Relaxed structures from a DFT study of P on O's site in LiTaO3 (R3c)

They can include metastable forms and reference structures, such as a clean host or a free molecule. Learned potentials proposed many of the starting structures, and made any amorphous part.

A periodic cell (Li38O113PTa38, charge +3), relaxed in r2SCAN:
190
Lattice="7.706 10.3812 4.6005 12.8434 -1.483 -4.6005 -5.1374 11.8642 -4.6005" pbc="T T T"
O 8.633 11.669 -7.569
O 8.383 8.947 -7.512
O 6.141 10.617 -7.44
Li 10.353 8.862 -6.87
Li 5.14 8.932 -6.845
Ta 7.811 10.311 -6.311
Ta 10.273 5.929 -6.198
Ta 2.561 10.373 -6.174
Ta 10.281 14.879 -6.24
O 6.859 14.437 -5.376
O 9.206 13.46 -5.313
O 12.202 2.992 -5.183
O 9.272 4.612 -5.222
O 6.779 5.73 -5.219
O 11.921 5.718 -5.233
O 4.524 7.489 -5.225
O 9.639 7.471 -5.238
O 1.553 9.055 -5.219
O 11.832 9.059 -5.229
O 6.719 9.208 -5.194
O -0.913 10.177 -5.213
O 4.201 10.193 -5.21
O 9.354 10.228 -5.196
O 1.912 11.915 -5.22
O 12.199 11.911 -5.211
O 4.129 13.492 -5.224
O 11.874 14.594 -5.215
O 9.625 16.357 -5.221
O 11.85 17.968 -5.227
P 7.677 13.116 -4.908
Li 10.271 2.95 -4.614
Li 12.842 7.428 -4.565
Li 7.704 7.455 -4.564
Li 0.001 11.856 -4.571
Li 12.807 16.29 -4.581
Li 2.587 7.456 -4.541
Li 10.27 11.88 -4.507
Li 7.719 16.183 -4.536
Li 4.99 11.878 -4.422
Ta 10.228 -0.018 -3.887
Ta 7.694 4.473 -3.907
Ta 12.837 4.499 -3.88
Ta 0.012 8.909 -3.856
Ta 5.133 8.926 -3.875
Ta 10.293 8.882 -3.886
Ta -2.511 13.346 -3.891
Ta 12.834 13.346 -3.873
Ta 2.518 13.356 -3.906
Ta 15.388 17.739 -3.936
Ta 10.287 17.821 -3.896
Li 12.829 1.502 -3.158
O 10.886 1.55 -2.993
O 3.557 3.121 -2.971
O 13.868 3.143 -2.971
O 8.599 -0.201 -2.923
O 5.789 1.527 -2.903
O 8.699 3.126 -2.914
O 6.05 4.249 -2.937
O 11.216 4.245 -2.895
O 3.221 5.954 -2.912
O 8.349 5.975 -2.91
O 13.503 5.999 -2.92
O 1.018 7.581 -2.919
O 6.161 7.608 -2.935
O 11.282 7.567 -2.92
O -1.641 8.689 -2.913
O 3.49 8.683 -2.923
O 8.644 8.672 -2.937
O 13.753 8.691 -2.911
O 0.645 10.44 -2.915
O 10.972 10.396 -2.887
O 16.044 10.434 -2.915
O 5.743 10.483 -2.932
O -1.56 12.012 -2.921
O 3.522 12.017 -2.904
O 13.865 12.034 -2.927
O 11.192 13.103 -2.921
O 0.899 13.152 -2.921
O 5.858 13.217 -2.851
O 16.358 13.168 -2.902
O -1.905 14.88 -2.93
O 3.189 14.88 -2.936
O 13.475 14.891 -2.93
O 8.48 14.97 -2.875
O 1.004 16.486 -2.914
O 6.182 16.476 -2.931
O 11.297 16.498 -2.938
O 16.418 16.473 -2.934
O 3.504 17.573 -2.926
O 8.643 17.627 -2.892
O 13.784 17.613 -2.903
O 10.929 19.338 -2.921
O 8.749 11.799 -2.833
Ta 7.696 13.32 -2.366
Li 7.673 1.47 -2.27
Li 0.013 5.939 -2.276
Li 10.285 5.924 -2.259
Li 5.148 5.959 -2.275
Li 15.414 5.963 -2.263
Li 7.643 10.257 -2.322
Li 2.522 10.355 -2.266
Li 12.896 10.361 -2.262
Li -0.011 14.84 -2.253
Li 10.381 14.842 -2.326
Li 15.398 14.829 -2.267
Li 5.074 14.93 -2.318
Li 7.701 19.321 -2.269
Ta 10.213 2.941 -1.646
Ta 0 2.971 -1.57
Ta 5.124 2.985 -1.613
Ta 2.563 7.434 -1.559
Ta 7.728 7.417 -1.591
Ta 12.837 7.415 -1.56
Ta 17.995 7.416 -1.602
Ta 10.354 11.774 -1.557
Ta 0.007 11.875 -1.564
Ta 5.01 11.855 -1.553
Ta 15.399 11.854 -1.563
Ta 2.574 16.282 -1.607
Ta 12.836 16.333 -1.594
Ta 7.741 16.412 -1.574
Ta 5.159 20.764 -1.56
O 6.868 11.854 -0.814
O 9.423 13.376 -0.812
O 6.818 14.815 -0.809
O 7.085 9.01 -0.679
O 11.791 14.987 -0.672
O 4.258 16.07 -0.674
O 1.936 0.058 -0.636
O 4.125 1.652 -0.644
O 1.628 2.774 -0.593
O 6.769 2.767 -0.629
O 4.492 4.506 -0.626
O 9.688 4.458 -0.607
O 1.557 6.098 -0.638
O 6.704 6.112 -0.621
O 11.854 6.082 -0.614
O 4.218 7.212 -0.617
O 9.358 7.197 -0.618
O 14.499 7.213 -0.62
O 1.916 8.95 -0.612
O 17.357 8.947 -0.623
O 12.208 8.953 -0.611
O 4.139 10.49 -0.582
O 14.413 10.534 -0.612
O 19.566 10.556 -0.587
O 1.652 11.647 -0.617
O 17.062 11.648 -0.642
O 11.972 11.691 -0.579
O 14.769 13.399 -0.618
O 1.561 15.003 -0.619
O 9.346 16.171 -0.561
O 1.927 17.839 -0.62
O 7.022 17.854 -0.588
O 4.136 19.445 -0.613
O 1.656 20.57 -0.612
O 9.357 10.516 -0.523
O 4.42 13.352 -0.535
Li 2.557 4.465 -0.007
Li 7.726 4.455 0.017
Li 5.159 8.888 0.034
Li 15.407 8.892 0.029
Li 12.85 13.373 0.031
Li 5.13 17.793 0.037
Li 10.313 8.863 0.069
Li 2.518 13.34 0.074
Li 7.706 13.353 0.347
Ta 5.154 5.937 0.7
Ta 10.297 5.927 0.722
Ta 7.745 10.358 0.711
Ta 12.853 10.374 0.749
Ta 5.103 14.818 0.713
Ta 10.275 14.877 0.705
Ta 2.553 10.378 0.753
O 6.063 10.194 1.638
O 5.795 16.355 1.639
O 3.496 5.736 1.695
O 5.793 7.473 1.668
O 10.91 7.472 1.677
O 13.849 9.046 1.687
O 3.568 9.061 1.701
O 8.677 9.068 1.701
O 11.2 10.163 1.687
O 8.333 11.923 1.661
O 6.155 13.52 1.661
O 8.629 14.611 1.659
Li 7.725 7.401 2.299
Li 5.133 11.876 2.322
Li 10.27 11.856 2.314
Li 7.734 10.402 4.51

A periodic cell (Li38O113PTa38, atomic moments summing to 0.6 μB), relaxed in r2SCAN:
190
Lattice="7.706 10.3812 4.6005 12.8434 -1.483 -4.6005 -5.1374 11.8642 -4.6005" pbc="T T T"
O 8.468 8.88 -7.66
O 6.187 10.417 -7.673
O 8.658 11.593 -7.561
Li 7.83 13.32 -7.039
Li 5.121 8.887 -6.884
Li 10.363 8.862 -6.888
Ta 7.818 10.153 -6.294
Ta 10.28 5.928 -6.177
Ta 2.538 10.362 -6.215
Ta 10.281 14.838 -6.166
O 6.743 8.961 -5.25
P 6.61 11.921 -5.284
O 12.212 3.017 -5.215
O 9.283 4.609 -5.215
O 6.803 5.715 -5.227
O 11.929 5.729 -5.217
O 4.506 7.436 -5.206
O 9.634 7.465 -5.228
O 11.856 9.05 -5.217
O 1.547 9.053 -5.23
O 4.158 10.058 -5.233
O -0.918 10.189 -5.216
O 9.395 10.154 -5.243
O 1.973 11.908 -5.202
O 12.192 11.91 -5.209
O 4.06 13.59 -5.219
O 9.284 13.563 -5.17
O 11.937 14.623 -5.227
O 9.641 16.39 -5.231
O 11.85 17.965 -5.224
O 6.783 14.75 -5.129
Li 2.585 7.437 -4.553
Li 12.862 7.414 -4.562
Li 0.013 11.858 -4.565
Li 10.232 11.872 -4.578
Li 12.82 16.31 -4.564
Li 10.285 2.956 -4.546
Li 7.729 7.366 -4.534
Li 4.518 11.765 -4.533
Li 7.735 16.383 -4.536
Ta 10.318 -0.047 -3.869
Ta 7.727 4.438 -3.866
Ta 12.849 4.459 -3.877
Ta 0.012 8.911 -3.871
Ta 5.156 8.884 -3.881
Ta 10.289 8.89 -3.865
Ta -2.544 13.334 -3.89
Ta 12.851 13.341 -3.872
Ta 2.511 13.414 -3.873
Ta 15.404 17.719 -3.943
Ta 10.275 17.799 -3.878
Ta 7.744 13.455 -3.763
O 8.668 -0.218 -2.9
O 5.799 1.534 -2.914
O 10.962 1.512 -2.902
O 3.573 3.125 -2.927
O 8.737 3.132 -2.922
O 13.865 3.134 -2.927
O 6.064 4.245 -2.921
O 11.206 4.237 -2.918
O 3.23 5.981 -2.909
O 8.36 5.987 -2.923
O 13.496 5.989 -2.923
O 1.017 7.588 -2.916
O 6.151 7.568 -2.913
O 11.284 7.567 -2.921
O -1.634 8.687 -2.916
O 3.513 8.686 -2.916
O 8.633 8.701 -2.925
O 13.772 8.699 -2.93
O 0.664 10.45 -2.922
O 5.758 10.443 -2.925
O 10.917 10.435 -2.92
O 16.066 10.438 -2.915
O -1.544 12.012 -2.927
O 13.859 12.029 -2.915
O 3.571 12.088 -2.916
O 8.716 12.056 -2.906
O 0.891 13.177 -2.91
O 11.206 13.153 -2.91
O 16.343 13.154 -2.896
O -1.937 14.873 -2.909
O 3.234 14.904 -2.917
O 13.499 14.878 -2.927
O 8.445 15.031 -2.903
O 16.423 16.448 -2.939
O 1.008 16.469 -2.929
O 6.152 16.509 -2.894
O 11.294 16.489 -2.923
O 3.492 17.595 -2.925
O 13.786 17.589 -2.929
O 8.634 17.657 -2.91
O 10.928 19.343 -2.948
O 6.147 13.272 -2.717
Li 7.749 1.493 -2.257
Li 0.012 5.943 -2.26
Li 5.151 5.936 -2.259
Li 10.282 5.926 -2.257
Li 15.42 5.937 -2.266
Li 2.588 10.399 -2.261
Li 7.706 10.399 -2.286
Li 12.857 10.387 -2.27
Li 7.691 19.297 -2.259
Li 15.414 14.822 -2.246
Li -0.024 14.852 -2.246
Li 5.145 14.886 -2.219
Li 10.32 14.862 -2.241
Ta 0.019 2.976 -1.581
Ta 5.119 2.98 -1.595
Ta 2.58 7.422 -1.572
Ta 7.716 7.42 -1.572
Ta 12.861 7.429 -1.577
Ta 17.987 7.414 -1.587
Ta 0.003 11.866 -1.564
Ta 5.154 11.906 -1.575
Ta 10.287 11.877 -1.57
Ta 15.44 11.862 -1.56
Ta 2.576 16.296 -1.591
Ta 12.867 16.31 -1.576
Ta 7.722 16.356 -1.552
Ta 5.143 20.75 -1.584
Ta 10.317 2.975 -1.543
O 4.146 19.394 -0.674
O 1.664 20.527 -0.661
O 1.938 0.049 -0.648
O 4.148 1.636 -0.632
O 1.659 2.764 -0.614
O 6.757 2.792 -0.599
O 4.484 4.506 -0.627
O 9.635 4.526 -0.632
O 1.573 6.1 -0.619
O 6.711 6.096 -0.623
O 11.851 6.111 -0.619
O 4.228 7.215 -0.619
O 9.363 7.226 -0.62
O 14.506 7.223 -0.631
O 1.937 8.958 -0.624
O 7.07 8.953 -0.623
O 12.208 8.967 -0.636
O 17.34 8.957 -0.646
O 14.421 10.543 -0.614
O 4.137 10.569 -0.621
O 9.287 10.554 -0.619
O 19.56 10.554 -0.631
O 17.076 11.647 -0.604
O 1.654 11.674 -0.62
O 6.788 11.652 -0.61
O 11.938 11.677 -0.618
O 4.481 13.406 -0.581
O 9.632 13.412 -0.623
O 14.78 13.394 -0.609
O 1.573 14.986 -0.624
O 6.721 15.036 -0.592
O 11.846 14.99 -0.628
O 4.216 16.114 -0.616
O 9.369 16.148 -0.585
O 1.893 17.831 -0.647
O 7.057 17.886 -0.611
Li 7.719 4.48 0.02
Li 5.143 8.913 0.024
Li 10.288 8.906 0.035
Li 15.429 8.902 0.016
Li 7.707 13.358 0.038
Li 12.86 13.363 0.03
Li 5.157 17.794 0.038
Li 2.569 4.455 0.05
Li 2.571 13.352 0.063
Ta 5.141 5.935 0.722
Ta 10.282 5.94 0.721
Ta 2.586 10.392 0.718
Ta 7.714 10.387 0.722
Ta 12.845 10.4 0.716
Ta 5.142 14.835 0.737
Ta 10.28 14.851 0.72
O 3.501 5.734 1.682
O 5.789 7.468 1.664
O 10.935 7.482 1.659
O 3.58 9.059 1.667
O 8.72 9.063 1.67
O 13.841 9.057 1.672
O 6.069 10.181 1.677
O 11.206 10.178 1.669
O 8.362 11.921 1.676
O 6.153 13.513 1.68
O 8.637 14.636 1.681
O 5.795 16.369 1.689
Li 7.712 7.424 2.297
Li 5.15 11.867 2.343
Li 10.276 11.854 2.332
Li 7.714 10.363 4.564

A periodic cell (Li38O113PTa38, charge +2, atomic moments summing to 0.6 μB), relaxed in r2SCAN:
190
Lattice="7.706 10.3812 4.6005 12.8434 -1.483 -4.6005 -5.1374 11.8642 -4.6005" pbc="T T T"
O 8.493 8.843 -7.675
O 6.158 10.332 -7.686
O 8.652 11.543 -7.615
Li 5.107 8.84 -6.862
Li 10.412 8.842 -6.92
Ta 7.836 10.081 -6.369
Ta 10.27 5.944 -6.186
Ta 2.571 10.386 -6.193
Ta 10.236 14.798 -6.156
P 6.683 12.192 -5.769
O 12.199 2.952 -5.156
O 9.266 4.619 -5.222
O 6.797 5.702 -5.195
O 11.904 5.705 -5.2
O 4.521 7.469 -5.225
O 9.614 7.476 -5.243
O 6.73 9.045 -5.234
O 1.573 9.069 -5.221
O 11.832 9.057 -5.22
O -0.913 10.186 -5.203
O 4.207 10.151 -5.219
O 9.334 10.199 -5.226
O 1.947 11.923 -5.213
O 12.193 11.898 -5.193
O 4.125 13.543 -5.191
O 11.907 14.593 -5.221
O 9.636 16.363 -5.216
O 11.846 17.941 -5.221
O 11.853 0.213 -5.144
O 9.247 13.53 -5.143
O 6.727 14.839 -5.047
Li 10.249 3.03 -4.666
Li 2.589 7.427 -4.559
Li 12.841 7.418 -4.561
Li 0.014 11.849 -4.559
Li 10.224 11.879 -4.567
Li 12.786 16.261 -4.563
Li 7.709 7.375 -4.504
Li 7.728 16.427 -4.524
Li 4.795 11.796 -4.333
Ta 10.245 -0.245 -4.008
Ta 15.393 17.669 -3.973
Ta 7.743 4.422 -3.856
Ta 12.846 4.455 -3.881
Ta 0.031 8.916 -3.866
Ta 5.143 8.899 -3.873
Ta 10.269 8.898 -3.873
Ta -2.508 13.309 -3.893
Ta 12.842 13.333 -3.861
Ta 2.526 13.365 -3.877
Ta 10.274 17.787 -3.868
Ta 7.699 13.496 -3.783
Li 12.995 1.436 -3.429
O 5.766 10.478 -2.957
O 16.43 16.428 -2.952
O 8.69 -0.202 -2.893
O 5.794 1.535 -2.925
O 3.568 3.122 -2.921
O 8.791 3.083 -2.932
O 13.868 3.117 -2.946
O 11.201 4.138 -2.909
O 6.082 4.233 -2.909
O 3.227 5.976 -2.907
O 8.37 5.963 -2.901
O 13.468 5.968 -2.907
O 1.02 7.58 -2.915
O 6.156 7.584 -2.923
O 11.274 7.577 -2.928
O -1.621 8.674 -2.909
O 3.51 8.687 -2.91
O 8.624 8.682 -2.925
O 13.765 8.682 -2.915
O 0.671 10.441 -2.906
O 10.889 10.44 -2.926
O 16.07 10.414 -2.892
O -1.536 11.99 -2.922
O 13.868 12.036 -2.894
O 3.547 12.053 -2.894
O 8.651 12.055 -2.94
O 11.19 13.145 -2.906
O 16.358 13.132 -2.879
O 0.902 13.163 -2.904
O -1.947 14.844 -2.892
O 3.227 14.886 -2.915
O 13.49 14.876 -2.914
O 8.415 14.987 -2.88
O 1.009 16.453 -2.937
O 6.137 16.521 -2.876
O 11.296 16.486 -2.91
O 3.491 17.599 -2.902
O 8.63 17.627 -2.904
O 13.803 17.578 -2.911
O 10.919 19.339 -2.935
O 6.067 13.19 -2.834
O 11.251 1.157 -2.453
Li 7.764 1.475 -2.278
Li 5.157 5.942 -2.276
Li 0.018 5.966 -2.274
Li 10.289 5.961 -2.26
Li 7.697 10.392 -2.29
Li 12.841 10.391 -2.27
Li 7.73 19.306 -2.253
Li 15.391 5.907 -2.247
Li 2.584 10.387 -2.239
Li -0.034 14.842 -2.226
Li 15.416 14.801 -2.234
Li 5.146 14.864 -2.24
Li 10.313 14.856 -2.24
Ta 18.015 7.294 -1.657
Ta 0.017 2.976 -1.648
Ta 5.147 2.955 -1.61
Ta 2.572 7.415 -1.571
Ta 7.712 7.41 -1.562
Ta 12.837 7.419 -1.573
Ta 0.014 11.866 -1.551
Ta 10.26 11.88 -1.583
Ta 2.578 16.258 -1.601
Ta 12.876 16.309 -1.568
Ta 5.153 20.747 -1.572
Ta 10.266 3.071 -1.466
Ta 15.447 11.847 -1.546
Ta 5.134 11.884 -1.537
Ta 7.71 16.361 -1.532
O 1.949 0.047 -0.664
O 17.289 8.891 -0.661
O 4.144 19.385 -0.678
O 1.663 20.512 -0.666
O 4.139 1.631 -0.641
O 6.773 2.774 -0.608
O 4.475 4.482 -0.624
O 9.559 4.547 -0.592
O 1.548 6.09 -0.625
O 6.693 6.088 -0.632
O 11.802 6.1 -0.633
O 4.215 7.197 -0.613
O 9.348 7.235 -0.594
O 14.479 7.19 -0.622
O 1.928 8.944 -0.613
O 7.048 8.946 -0.616
O 12.201 8.955 -0.627
O 4.132 10.538 -0.613
O 14.417 10.533 -0.614
O 9.252 10.555 -0.63
O 1.653 11.658 -0.593
O 6.774 11.66 -0.594
O 11.903 11.659 -0.622
O 4.478 13.399 -0.585
O 9.618 13.412 -0.62
O 14.796 13.377 -0.592
O 1.564 14.979 -0.612
O 6.708 15.013 -0.607
O 11.842 14.996 -0.615
O 4.211 16.1 -0.606
O 9.358 16.141 -0.58
O 1.879 17.806 -0.646
O 7.058 17.883 -0.599
O 1.59 2.762 -0.548
O 17.093 11.646 -0.543
Li 2.55 4.449 0.046
Li 15.328 8.849 0.02
Li 5.126 8.885 -0.014
Li 10.279 8.927 0.027
Li 12.857 13.344 0.007
Li 7.701 13.353 -0.008
Li 5.164 17.797 0.034
Li 7.667 4.482 0.057
Li 2.564 13.344 0.079
Ta 5.099 5.869 0.697
Ta 2.572 10.369 0.736
Ta 7.707 10.358 0.719
Ta 12.837 10.387 0.714
Ta 5.138 14.847 0.735
Ta 10.295 14.844 0.719
Ta 10.28 5.975 0.764
O 3.492 5.707 1.692
O 5.8 7.432 1.655
O 10.968 7.488 1.675
O 3.578 9.028 1.667
O 8.725 9.051 1.666
O 13.864 9.075 1.671
O 6.064 10.17 1.7
O 11.203 10.166 1.67
O 8.356 11.896 1.7
O 6.143 13.495 1.676
O 8.631 14.637 1.696
O 5.802 16.355 1.701
Li 5.144 11.852 2.23
Li 7.741 7.406 2.276
Li 10.29 11.824 2.315
Li 7.743 10.353 4.51

A periodic cell (Li38O113PTa38, charge +5), relaxed in r2SCAN:
190
Lattice="7.706 10.3812 4.6005 12.8434 -1.483 -4.6005 -5.1374 11.8642 -4.6005" pbc="T T T"
O 8.454 8.855 -7.54
O 8.612 11.67 -7.51
O 6.156 10.592 -7.427
Li 10.417 8.829 -6.895
Li 5.135 8.902 -6.854
Ta 7.835 10.162 -6.398
Ta 10.35 14.972 -6.314
Ta 10.271 5.905 -6.206
Ta 2.572 10.355 -6.174
P 7.682 13.196 -5.295
O 9.178 13.459 -5.303
O 6.916 14.512 -5.35
O 12.205 2.966 -5.15
O 9.264 4.602 -5.219
O 6.768 5.731 -5.224
O 11.913 5.698 -5.229
O 4.517 7.475 -5.228
O 9.632 7.459 -5.242
O 1.554 9.046 -5.221
O 6.723 9.148 -5.22
O 11.829 9.056 -5.234
O -0.918 10.164 -5.209
O 4.209 10.186 -5.206
O 9.321 10.226 -5.195
O 1.919 11.905 -5.22
O 12.191 11.906 -5.211
O 4.162 13.489 -5.209
O 11.866 14.596 -5.218
O 9.616 16.344 -5.207
O 11.844 17.959 -5.236
Li 10.263 2.966 -4.686
Li 7.697 7.44 -4.567
Li 12.848 7.42 -4.575
Li -0.006 11.842 -4.571
Li 12.8 16.27 -4.584
Li 2.586 7.454 -4.535
Li 10.25 11.87 -4.527
Li 7.725 16.239 -4.539
Li 4.997 11.871 -4.428
Ta 15.371 17.657 -3.98
Ta 10.237 -0.025 -3.869
Ta 7.654 4.509 -3.936
Ta 12.835 4.495 -3.871
Ta 0.018 8.902 -3.851
Ta 5.142 8.911 -3.88
Ta 10.285 8.863 -3.925
Ta -2.523 13.333 -3.871
Ta 12.836 13.332 -3.873
Ta 2.507 13.352 -3.938
Ta 10.299 17.828 -3.927
Li 12.849 1.497 -3.481
O 3.548 3.119 -2.95
O 13.859 3.128 -2.955
O 16.42 16.433 -2.951
O 8.607 -0.206 -2.914
O 5.764 1.522 -2.905
O 10.938 1.522 -2.934
O 8.66 3.099 -2.927
O 6.042 4.244 -2.936
O 11.202 4.231 -2.898
O 3.221 5.954 -2.914
O 8.348 5.97 -2.915
O 13.496 5.997 -2.915
O 1.028 7.576 -2.92
O 6.163 7.596 -2.936
O 11.279 7.577 -2.924
O -1.635 8.663 -2.913
O 3.5 8.685 -2.928
O 8.641 8.67 -2.939
O 13.761 8.688 -2.909
O 0.642 10.433 -2.913
O 10.931 10.41 -2.912
O 16.05 10.439 -2.918
O 5.77 10.474 -2.935
O -1.561 12.007 -2.911
O 3.551 12.022 -2.917
O 8.683 11.957 -2.888
O 13.852 12.026 -2.917
O 0.909 13.138 -2.921
O 11.176 13.113 -2.919
O 16.356 13.144 -2.915
O 6.019 13.174 -2.904
O -1.938 14.869 -2.891
O 3.199 14.864 -2.947
O 8.42 14.892 -2.878
O 13.469 14.88 -2.933
O 1.003 16.47 -2.922
O 6.179 16.457 -2.92
O 11.292 16.494 -2.944
O 3.502 17.558 -2.932
O 8.643 17.609 -2.904
O 13.783 17.595 -2.913
O 10.926 19.332 -2.921
Li 7.681 10.295 -2.37
Li 5.086 14.877 -2.375
Li 10.36 14.851 -2.373
Li 7.627 1.437 -2.309
Li 10.286 5.929 -2.265
Li 0.03 5.955 -2.274
Li 5.142 5.963 -2.294
Li 15.408 6.026 -2.299
Li 12.9 10.348 -2.273
Li 2.525 10.351 -2.342
Li 15.39 14.8 -2.288
Li 7.7 19.336 -2.273
Li -0.014 14.824 -2.247
Ta 7.705 13.349 -2.078
Ta 10.12 2.954 -1.713
Ta -0.004 2.967 -1.578
Ta 5.107 2.98 -1.611
Ta 2.571 7.432 -1.555
Ta 7.741 7.442 -1.604
Ta 12.823 7.417 -1.564
Ta 18.004 7.414 -1.607
Ta 5.002 11.829 -1.582
Ta 10.373 11.76 -1.594
Ta 15.398 11.846 -1.555
Ta 0.017 11.879 -1.561
Ta 2.588 16.239 -1.625
Ta 12.806 16.324 -1.608
Ta 7.751 16.445 -1.595
Ta 5.157 20.75 -1.556
O 7.072 9.005 -0.671
O 6.864 11.888 -0.738
O 9.387 13.345 -0.742
O 6.863 14.796 -0.741
O 11.785 14.97 -0.67
O 4.265 16.064 -0.671
O 1.933 0.045 -0.618
O 4.108 1.66 -0.621
O 6.774 2.754 -0.637
O 9.693 4.443 -0.609
O 4.487 4.498 -0.616
O 1.553 6.101 -0.633
O 6.719 6.099 -0.63
O 11.85 6.08 -0.612
O 4.231 7.2 -0.63
O 9.353 7.186 -0.615
O 14.494 7.21 -0.623
O 1.932 8.948 -0.608
O 17.379 8.939 -0.604
O 12.197 8.959 -0.622
O 4.17 10.499 -0.571
O 9.307 10.526 -0.594
O 14.404 10.536 -0.607
O 19.575 10.565 -0.554
O 1.661 11.65 -0.613
O 17.06 11.639 -0.616
O 11.942 11.693 -0.58
O 4.461 13.375 -0.602
O 14.769 13.399 -0.628
O 1.558 14.986 -0.621
O 9.349 16.142 -0.586
O 1.905 17.798 -0.638
O 7.019 17.84 -0.584
O 4.123 19.418 -0.64
O 1.659 20.542 -0.611
O 1.593 2.766 -0.54
Li 2.556 4.466 -0.08
Li 7.739 4.452 0.006
Li 5.152 8.88 0.029
Li 15.408 8.898 0.016
Li 12.849 13.356 0.021
Li 5.135 17.786 0.032
Li 10.298 8.87 0.061
Li 2.539 13.335 0.072
Li 7.712 13.342 0.473
Ta 5.219 5.939 0.663
Ta 10.297 5.922 0.729
Ta 2.549 10.38 0.748
Ta 7.743 10.355 0.712
Ta 5.102 14.811 0.715
Ta 10.28 14.875 0.712
Ta 12.846 10.358 0.751
O 3.506 5.782 1.675
O 5.801 7.471 1.66
O 10.916 7.457 1.684
O 13.849 9.047 1.691
O 3.583 9.073 1.699
O 8.692 9.068 1.684
O 6.075 10.191 1.661
O 11.189 10.153 1.685
O 8.345 11.906 1.689
O 6.146 13.506 1.682
O 8.634 14.612 1.688
O 5.799 16.336 1.652
Li 7.74 7.395 2.269
Li 10.277 11.83 2.316
Li 5.113 11.87 2.328
Li 7.716 10.375 4.377
